Crystal record: LaAg2AlPb (P4/mmm)

This crystal was modelled from LaAg2Sn2 (I4/mmm) by replacing Sn by Al, then making a 2 + 2 superlattice of Al and Pb (001) planes (on the ordered crystal's own axes).

How was it computed?
Structure relaxed by r2SCAN in the program VASP. Relaxed separately: PBEsol (VASP) and the machine-learned potential PET-OMat-S.

Computing times, on virtual CPUs of a shared AMD EPYC server
Method | k-points | One run
r2SCAN (VASP) | 7×7×3 | 2 min on 6 CPUs
PBEsol (VASP) | 7×7×3 | 3.9 min on 1 CPU
MS-PBEl (VASP) | 7×7×3 | 3.9 min on 2 CPUs
PET-OMat-S | n/a | under 1 s on 1 CPU
One run is the wall time to compute the 10-atom cell from scratch, at fixed geometry with those k-points, plus any analysis of its bands, orbitals and charges, which differs between methods.

The density of states is a broadened average over interpolated bands, and can be 20% or more from the value at the Fermi level itself.

Where are the atoms?
The crystal is tetragonal (P4/mmm). Its primitive cell in JSON:
{"lattice_angstrom": [[4.5338, 0.0, 0.0], [0.0, 4.5338, 0.0], [0.0, 0.0, 11.6535]], "species": ["Ag", "Ag", "Ag", "Ag", "Pb", "Pb", "Al", "Al", "La", "La"], "fractional": [[0.5, 0.0, 0.2233], [0.0, 0.5, 0.7767], [0.0, 0.5, 0.2233], [0.5, 0.0, 0.7767], [0.0, 0.0, 0.3736], [0.0, 0.0, 0.6264], [0.5, 0.5, 0.8893], [0.5, 0.5, 0.1107], [0.0, 0.0, 0.0], [0.5, 0.5, 0.5]]}

What does the calculation predict?
Property | Method and value
Formation energy (eV/atom) | r2SCAN gives −0.354, PBEsol gives −0.307, PET-OMat-S gives −0.301
Volume per atom (Å³) | r2SCAN gives 23.95, PBEsol gives 23.17, PET-OMat-S gives 24.35
Bulk modulus (GPa) | PET-OMat-S gives 62
Density of states within 0.4 eV of E_F (states/eV per atom) | r2SCAN gives 0.43, PBEsol gives 0.47

It has no band gap in r2SCAN.

What is known of its stability?
At 0 K, PET-OMat-S finds no imaginary vibration in a supercell of 40 atoms.